Relaxed structures: RbGeO6I

Films of RbGeO6I with (11-20) faces were cut to different thicknesses. Each has the bulk's composition, and bare surfaces. The in-plane lattice was held at the bulk's, and all atoms relaxed.

RbGeO6I (P312), relaxed in HSE06:
{"group": "P312", "cell": {"a": 5.028, "c": 6.464}, "sites": [["Ge", "1d", "1/3", "2/3", 0.5], ["I", "1f", "2/3", "1/3", 0.5], ["O", "6l", 0.3851, 0.0034, 0.6641], ["Rb", "1a", 0, 0, 0]]}

The (11-20) surface of RbGeO6I (P312), 5.1 Å film, relaxed in HSE06:
18
Lattice="6.4625 0 0 0 8.7072 0 0 0 17.4737" pbc="T T F"
Rb 0.345 4.263 6.395
O 4.988 2.368 6.546
O 4.886 6.323 6.806
O 3.016 0.005 7.317
Ge 4.194 1.451 7.66
O 2.357 2.543 7.738
O 2.458 6.257 8.026
I 4.033 7.306 7.975
O 5.294 8.667 8.185
O 1.169 4.313 9.289
O 4.005 1.904 9.448
I 2.43 2.952 9.499
O 4.106 6.896 9.736
Ge 2.269 5.804 9.814
O 3.446 4.359 10.156
O 1.577 1.969 10.668
O 1.475 6.721 10.928
Rb 6.117 8.617 11.078

The (11-20) surface of RbGeO6I (P312), 5.1 Å film, relaxed in PBEsol:
18
Lattice="6.3903 0 0 0 8.7549 0 0 0 17.4737" pbc="T T F"
O 4.955 2.383 6.532
Rb 0.345 4.297 6.47
O 4.839 6.353 6.755
O 2.933 0.016 7.295
Ge 4.132 1.468 7.643
O 2.334 2.557 7.735
I 3.979 7.344 7.943
O 2.393 6.265 8.003
O 5.261 8.715 8.159
O 1.129 4.337 9.315
O 3.997 1.887 9.47
I 2.412 2.966 9.531
O 4.056 6.934 9.739
Ge 2.258 5.846 9.83
O 3.458 4.393 10.179
O 1.551 1.975 10.719
O 1.435 6.761 10.942
Rb 6.045 8.675 11.003

The (11-20) surface of RbGeO6I (P312), 5.1 Å film, relaxed in r2SCAN:
18
Lattice="6.4284 0 0 0 8.7223 0 0 0 17.4737" pbc="T T F"
Rb 0.396 4.3 6.4
O 5.02 2.373 6.574
O 4.892 6.319 6.817
O 3.006 0.013 7.312
Ge 4.199 1.454 7.671
O 2.371 2.555 7.714
O 2.437 6.248 8.005
I 4.022 7.313 7.98
O 5.298 8.676 8.201
O 1.13 4.315 9.273
O 3.991 1.887 9.469
I 2.407 2.951 9.494
Ge 2.229 5.815 9.803
O 4.057 6.916 9.759
O 3.422 4.374 10.162
O 1.536 1.958 10.657
O 1.408 6.734 10.899
Rb 6.032 8.661 11.073

The (11-20) surface of RbGeO6I (P312), 7.6 Å film, relaxed in HSE06:
27
Lattice="6.4625 0 0 0 8.7072 0 0 0 20.001" pbc="T T F"
O 4.1 2.479 6.188
O 3.949 6.305 6.192
Rb 6.189 4.106 6.699
O 4.822 8.661 7.246
Ge 3.63 1.534 7.459
O 2.397 0.036 7.557
I 3.606 7.324 7.575
O 2.301 2.652 8.402
O 2.326 6.185 8.362
O 4.388 1.665 9.157
O 4.469 6.965 9.172
O 4.316 4.334 9.448
Rb 0 0.059 10
I 3.231 2.888 10
Ge 3.231 5.752 10
O 2.147 4.334 10.553
O 2.075 1.665 10.844
O 1.993 6.965 10.829
O 4.161 2.652 11.599
O 4.136 6.185 11.639
O 4.065 0.036 12.444
I 2.856 7.324 12.426
Ge 2.833 1.534 12.542
O 1.64 8.661 12.755
Rb 0.273 4.106 13.302
O 2.362 2.479 13.813
O 2.514 6.305 13.809

The (11-20) surface of RbGeO6I (P312), 7.6 Å film, relaxed in PBEsol:
27
Lattice="6.3903 0 0 0 8.7549 0 0 0 20.001" pbc="T T F"
O 3.808 6.326 6.144
O 4.053 2.525 6.185
Rb 6.123 4.112 6.901
O 4.741 8.714 7.175
Ge 3.562 1.543 7.435
I 3.508 7.364 7.545
O 2.286 0.06 7.576
O 2.222 2.669 8.398
O 2.222 6.214 8.38
O 4.361 1.66 9.136
O 4.432 6.998 9.146
O 4.292 4.364 9.426
Rb 0 0.03 10
I 3.195 2.898 10
Ge 3.195 5.788 10
O 2.098 4.364 10.575
O 2.029 1.66 10.865
O 1.959 6.998 10.855
O 4.168 2.669 11.603
O 4.168 6.214 11.621
O 4.104 0.06 12.425
I 2.882 7.364 12.456
Ge 2.829 1.543 12.566
O 1.649 8.714 12.826
Rb 0.267 4.112 13.1
O 2.337 2.525 13.816
O 2.582 6.326 13.857

The (11-20) surface of RbGeO6I (P312), 7.6 Å film, relaxed in r2SCAN:
27
Lattice="6.4284 0 0 0 8.7223 0 0 0 20.001" pbc="T T F"
O 4.059 2.516 6.197
O 3.857 6.296 6.17
Rb 6.195 4.103 6.892
O 4.758 8.678 7.193
Ge 3.581 1.538 7.442
O 2.325 0.052 7.583
I 3.538 7.334 7.555
O 2.248 2.66 8.41
O 2.261 6.186 8.379
O 4.367 1.658 9.137
O 4.438 6.98 9.154
O 4.3 4.347 9.427
Rb 0 0.041 10
I 3.214 2.89 10
Ge 3.214 5.766 10
O 2.129 4.347 10.574
O 1.99 6.98 10.847
O 2.062 1.658 10.864
O 4.181 2.66 11.591
O 4.167 6.186 11.622
O 4.104 0.052 12.418
I 2.89 7.334 12.446
Ge 2.847 1.538 12.559
O 1.67 8.678 12.808
Rb 0.233 4.103 13.109
O 2.37 2.516 13.804
O 2.571 6.296 13.831

The (11-20) surface of RbGeO6I (P312), 10.1 Å film, relaxed in HSE06:
36
Lattice="6.4625 0 0 0 8.7072 0 0 0 22.5283" pbc="T T F"
O 3.952 2.489 6.173
O 3.791 6.291 6.216
Rb 6.019 4.133 6.686
O 4.735 8.661 7.217
Ge 3.543 1.525 7.449
O 2.323 0.039 7.576
I 3.533 7.324 7.604
O 2.176 2.607 8.436
O 2.242 6.259 8.467
O 4.343 1.696 9.119
O 4.491 6.917 9.125
O 4.216 4.331 9.369
Rb 0.135 0.015 9.804
I 3.166 2.896 9.977
Ge 3.215 5.777 10.049
O 2.101 4.34 10.571
O 2.177 1.605 10.919
O 2.26 7.107 10.976
O 4.203 2.753 11.552
O 4.286 5.958 11.609
O 4.361 8.693 11.958
Ge 3.248 1.423 12.479
I 3.297 7.249 12.551
Rb 6.328 4.368 12.724
O 2.246 8.685 13.16
O 1.972 2.564 13.403
O 2.12 6.05 13.409
O 4.221 1.905 14.061
O 4.286 6.961 14.092
I 2.929 2.97 14.924
O 4.139 4.393 14.952
Ge 2.92 5.878 15.08
O 1.727 4.308 15.311
Rb 0.443 8.487 15.842
O 2.671 1.937 16.313
O 2.51 6.843 16.356

The (11-20) surface of RbGeO6I (P312), 10.1 Å film, relaxed in PBEsol:
36
Lattice="6.3903 0 0 0 8.7549 0 0 0 22.5283" pbc="T T F"
O 3.919 2.531 6.168
O 3.73 6.308 6.176
Rb 5.948 4.158 6.847
O 4.689 8.72 7.169
Ge 3.487 1.535 7.427
O 2.239 0.054 7.563
I 3.473 7.363 7.573
O 2.096 2.617 8.423
O 2.162 6.288 8.457
O 4.305 1.686 9.11
O 4.464 6.946 9.108
O 4.187 4.355 9.346
Rb 0.133 0.006 9.779
I 3.114 2.907 9.975
Ge 3.174 5.809 10.035
O 2.038 4.376 10.575
O 2.11 1.606 10.938
O 2.209 7.149 10.965
O 4.181 2.772 11.564
O 4.281 5.984 11.591
O 4.353 8.753 11.953
Ge 3.216 1.431 12.493
I 3.276 7.285 12.553
Rb 6.257 4.384 12.749
O 2.204 8.733 13.182
O 1.927 2.569 13.42
O 2.085 6.064 13.418
O 4.228 1.91 14.071
O 4.294 6.994 14.105
I 2.917 2.986 14.955
O 4.151 4.431 14.965
Ge 2.904 5.913 15.102
O 1.701 4.343 15.359
Rb 0.443 8.536 15.682
O 2.66 1.931 16.352
O 2.471 6.909 16.36

The (11-20) surface of RbGeO6I (P312), 10.1 Å film, relaxed in r2SCAN:
36
Lattice="6.4284 0 0 0 8.7223 0 0 0 22.5283" pbc="T T F"
O 3.918 2.53 6.19
O 3.732 6.28 6.199
Rb 6.038 4.128 6.874
O 4.686 8.681 7.18
Ge 3.497 1.529 7.437
O 2.26 0.052 7.579
I 3.479 7.333 7.584
O 2.11 2.611 8.443
O 2.18 6.264 8.47
O 4.303 1.685 9.112
O 4.457 6.928 9.112
O 4.182 4.34 9.349
Rb 0.128 0.008 9.78
I 3.126 2.898 9.979
Ge 3.184 5.789 10.042
O 2.063 4.358 10.587
O 2.142 1.6 10.94
O 2.237 7.126 10.975
O 4.191 2.765 11.553
O 4.287 5.961 11.588
O 4.365 8.719 11.941
Ge 3.244 1.428 12.486
I 3.303 7.26 12.55
Rb 6.3 4.369 12.748
O 2.246 8.701 13.179
O 1.971 2.567 13.416
O 2.126 6.046 13.416
O 4.248 1.903 14.058
O 4.319 6.972 14.086
I 2.949 2.972 14.944
O 4.168 4.413 14.949
Ge 2.931 5.89 15.092
O 1.743 4.32 15.349
Rb 0.391 8.489 15.654
O 2.696 1.919 16.329
O 2.51 6.891 16.338
